Relaxed structures: WMoSe2Te2

In WMoSe2Te2, one Te atom in 12 (site 2 of 4) was replaced by I or Bi. All runs used one cell of 36 atoms, in which the atoms and the lattice relaxed.

WMoSe2Te2 (P3m1), relaxed in r2SCAN+D3(BJ) (VASP):
{"group": "P3m1", "cell": {"a": 3.412, "c": 27.212}, "sites": [["Mo", "1a", 0, 0, 0.6282], ["Mo", "1c", "2/3", "1/3", 0.3638], ["Se", "1a", 0, 0, 0.3048], ["Se", "1a", 0, 0, 0.8186], ["Se", "1a", 0, 0, 0.9383], ["Se", "1c", "2/3", "1/3", 0.1888], ["Te", "1a", 0, 0, 0.4319], ["Te", "1c", "2/3", "1/3", 0.0612], ["Te", "1c", "2/3", "1/3", 0.5605], ["Te", "1c", "2/3", "1/3", 0.6959], ["W", "1a", 0, 0, 0.1295], ["W", "1c", "2/3", "1/3", 0.8785]]}

WMoSe2Te2 (P3m1), relaxed in rev-vdW-DF2 (VASP):
{"group": "P3m1", "cell": {"a": 3.415, "c": 27.187}, "sites": [["Mo", "1a", 0, 0, 0.3718], ["Mo", "1c", "2/3", "1/3", 0.6358], ["Se", "1a", 0, 0, 0.0611], ["Se", "1a", 0, 0, 0.1823], ["Se", "1a", 0, 0, 0.6956], ["Se", "1c", "2/3", "1/3", 0.8105], ["Te", "1a", 0, 0, 0.5669], ["Te", "1c", "2/3", "1/3", 0.3034], ["Te", "1c", "2/3", "1/3", 0.4403], ["Te", "1c", "2/3", "1/3", 0.9398], ["W", "1a", 0, 0, 0.8707], ["W", "1c", "2/3", "1/3", 0.1217]]}

I substituting for Te (site 2 of 4) in WMoSe2Te2 (P3m1), 1 in 12, spin-polarized, relaxed in r2SCAN+D3(BJ) (VASP):
{"group": "P31m", "cell": {"a": 5.91, "c": 27.219}, "sites": [["I", "1a", 0, 0, 0.6978], ["Mo", "1a", 0, 0, 0.3634], ["Mo", "2b", "1/3", "2/3", 0.3635], ["Mo", "3c", 0, 0.6594, 0.6284], ["Se", "1a", 0, 0, 0.1886], ["Se", "2b", "1/3", "2/3", 0.1886], ["Se", "3c", 0, 0.6666, 0.9382], ["Se", "3c", 0, 0.6666, 0.3044], ["Se", "3c", 0, 0.6666, 0.8188], ["Te", "1a", 0, 0, 0.061], ["Te", "1a", 0, 0, 0.5612], ["Te", "2b", "1/3", "2/3", 0.061], ["Te", "2b", "1/3", "2/3", 0.5599], ["Te", "2b", "1/3", "2/3", 0.6975], ["Te", "3c", 0, 0.6668, 0.4316], ["W", "1a", 0, 0, 0.8785], ["W", "2b", "1/3", "2/3", 0.8785], ["W", "3c", 0, 0.6667, 0.1293]]}

I substituting for Te (site 2 of 4) in WMoSe2Te2 (P3m1), 1 in 12, spin-polarized, relaxed in rev-vdW-DF2 (VASP):
{"group": "P31m", "cell": {"a": 5.911, "c": 27.219}, "sites": [["I", "1a", 0, 0, 0.698], ["Mo", "1a", 0, 0, 0.3638], ["Mo", "2b", "1/3", "2/3", 0.3638], ["Mo", "3c", 0, 0.6593, 0.6282], ["Se", "1a", 0, 0, 0.1892], ["Se", "2b", "1/3", "2/3", 0.1892], ["Se", "3c", 0, 0.6666, 0.939], ["Se", "3c", 0, 0.6666, 0.3041], ["Se", "3c", 0, 0.6667, 0.8179], ["Te", "1a", 0, 0, 0.06], ["Te", "1a", 0, 0, 0.5603], ["Te", "2b", "1/3", "2/3", 0.06], ["Te", "2b", "1/3", "2/3", 0.5589], ["Te", "2b", "1/3", "2/3", 0.6981], ["Te", "3c", 0, 0.6669, 0.4327], ["W", "1a", 0, 0, 0.8785], ["W", "2b", "1/3", "2/3", 0.8784], ["W", "3c", 0, 0.6667, 0.1291]]}

Bi substituting for Te (site 2 of 4) in WMoSe2Te2 (P3m1), 1 in 12, spin-polarized, relaxed in r2SCAN+D3(BJ) (VASP):
{"group": "P31m", "cell": {"a": 5.893, "c": 27.312}, "sites": [["Bi", "1a", 0, 0, 0.702], ["Mo", "1a", 0, 0, 0.3622], ["Mo", "2b", "1/3", "2/3", 0.3622], ["Mo", "3c", 0, 0.6629, 0.6259], ["Se", "1a", 0, 0, 0.1896], ["Se", "2b", "1/3", "2/3", 0.1896], ["Se", "3c", 0, 0.6663, 0.8203], ["Se", "3c", 0, 0.6666, 0.3035], ["Se", "3c", 0, 0.6668, 0.9398], ["Te", "1a", 0, 0, 0.0623], ["Te", "1a", 0, 0, 0.5598], ["Te", "2b", "1/3", "2/3", 0.0623], ["Te", "2b", "1/3", "2/3", 0.5578], ["Te", "2b", "1/3", "2/3", 0.6946], ["Te", "3c", 0, 0.6669, 0.4304], ["W", "1a", 0, 0, 0.88], ["W", "2b", "1/3", "2/3", 0.8802], ["W", "3c", 0, 0.6667, 0.1305]]}

Bi substituting for Te (site 2 of 4) in WMoSe2Te2 (P3m1), 1 in 12, spin-polarized, relaxed in rev-vdW-DF2 (VASP):
{"group": "P31m", "cell": {"a": 5.899, "c": 27.31}, "sites": [["Bi", "1a", 0, 0, 0.7025], ["Mo", "1a", 0, 0, 0.3624], ["Mo", "2b", "1/3", "2/3", 0.3625], ["Mo", "3c", 0, 0.6633, 0.6257], ["Se", "1a", 0, 0, 0.1903], ["Se", "2b", "1/3", "2/3", 0.1902], ["Se", "3c", 0, 0.6662, 0.8196], ["Se", "3c", 0, 0.6666, 0.3031], ["Se", "3c", 0, 0.6669, 0.9405], ["Te", "1a", 0, 0, 0.0613], ["Te", "1a", 0, 0, 0.5587], ["Te", "2b", "1/3", "2/3", 0.0613], ["Te", "2b", "1/3", "2/3", 0.557], ["Te", "2b", "1/3", "2/3", 0.695], ["Te", "3c", 0, 0.6669, 0.4314], ["W", "1a", 0, 0, 0.88], ["W", "2b", "1/3", "2/3", 0.8802], ["W", "3c", 0, 0.6667, 0.1304]]}
